Relaxed structures: Au3Ge

The crystal structure of Au3Ge was changed from Pmmn to I4/mmm, Imm2 or Pm-3m. The composition was held, and the atoms and the lattice relaxed within each structure's symmetry.

Au3Ge (Pmmn), relaxed in PBEsol (VASP):
{"group": "Pmmn", "origin": 2, "cell": {"a": 4.741, "b": 5.861, "c": 4.96}, "sites": [["Au", "2a", 0.25, 0.25, 0.1664], ["Au", "4e", 0.25, 0.0002, 0.6703], ["Ge", "2b", 0.25, 0.75, 0.1763]]}

Au3Ge (Pmmn), relaxed in LDA (GPAW):
{"group": "Pmmn", "origin": 2, "cell": {"a": 4.727, "b": 5.832, "c": 4.945}, "sites": [["Au", "2a", 0.25, 0.25, 0.1654], ["Au", "4e", 0.25, 0.0002, 0.6699], ["Ge", "2b", 0.25, 0.75, 0.1762]]}

Au3Ge (Pmmn), relaxed in r2SCAN (VASP) (doubtful: it relaxed to a cell whose proportions differ from the given one's by over 8%):
{"group": "Pmmn", "origin": 2, "cell": {"a": 4.651, "b": 6.399, "c": 4.815}, "sites": [["Au", "2a", 0.25, 0.25, 0.1534], ["Au", "4e", 0.25, 0.5066, 0.6712], ["Ge", "2b", 0.25, 0.75, 0.1949]]}

Au3Ge (Pmmn), relaxed in rMS-RPBEl (VASP):
{"group": "Pmmn", "origin": 2, "cell": {"a": 4.836, "b": 5.807, "c": 4.956}, "sites": [["Au", "2a", 0.25, 0.25, 0.1648], ["Au", "4e", 0.25, 0.5001, 0.669], ["Ge", "2b", 0.25, 0.75, 0.1782]]}

Au3Ge (I4/mmm), relaxed in LDA (GPAW):
{"group": "I4/mmm", "cell": {"a": 4.105, "c": 8.077}, "sites": [["Au", "2a", 0, 0, 0], ["Au", "4d", 0, 0.5, 0.25], ["Ge", "2b", 0, 0, 0.5]]}

Au3Ge (I4/mmm), relaxed in r2SCAN (VASP):
{"group": "I4/mmm", "cell": {"a": 4.206, "c": 8.019}, "sites": [["Au", "2a", 0, 0, 0], ["Au", "4d", 0, 0.5, 0.25], ["Ge", "2b", 0, 0, 0.5]]}

Au3Ge (I4/mmm), relaxed in rMS-RPBEl (VASP):
{"group": "I4/mmm", "cell": {"a": 4.13, "c": 8.132}, "sites": [["Au", "2a", 0, 0, 0], ["Au", "4d", 0, 0.5, 0.25], ["Ge", "2b", 0, 0, 0.5]]}

Au3Ge (Imm2), relaxed in LDA (GPAW):
{"group": "Imm2", "cell": {"a": 3.25, "b": 9.417, "c": 4.565}, "sites": [["Au", "2a", 0, 0, 0.0596], ["Au", "4d", 0, 0.2795, 0.3081], ["Ge", "2b", 0, 0.5, 0.9928]]}

Au3Ge (Imm2), relaxed in r2SCAN (VASP):
{"group": "Imm2", "cell": {"a": 3.428, "b": 9.568, "c": 4.525}, "sites": [["Au", "2a", 0, 0, 0.0749], ["Au", "4d", 0, 0.2848, 0.3024], ["Ge", "2b", 0, 0.5, 0.989]]}

Au3Ge (Imm2), relaxed in rMS-RPBEl (VASP):
{"group": "Imm2", "cell": {"a": 3.344, "b": 9.431, "c": 4.543}, "sites": [["Au", "2a", 0, 0, 0.9422], ["Au", "4d", 0, 0.28, 0.6884], ["Ge", "2b", 0, 0.5, 0.0123]]}

Au3Ge (Pm-3m), unstable to distortion according to a learned potential, relaxed in PBEsol (VASP):
{"group": "Pm-3m", "cell": {"a": 4.107}, "sites": [["Au", "3c", 0, 0.5, 0.5], ["Ge", "1a", 0, 0, 0]]}

Au3Ge (Pm-3m), unstable to distortion according to a learned potential, relaxed in LDA (GPAW):
{"group": "Pm-3m", "cell": {"a": 4.091}, "sites": [["Au", "3c", 0, 0.5, 0.5], ["Ge", "1a", 0, 0, 0]]}

Au3Ge (Pm-3m), unstable to distortion according to a learned potential, relaxed in rMS-RPBEl (VASP):
{"group": "Pm-3m", "cell": {"a": 4.118}, "sites": [["Au", "3c", 0, 0.5, 0.5], ["Ge", "1a", 0, 0, 0]]}
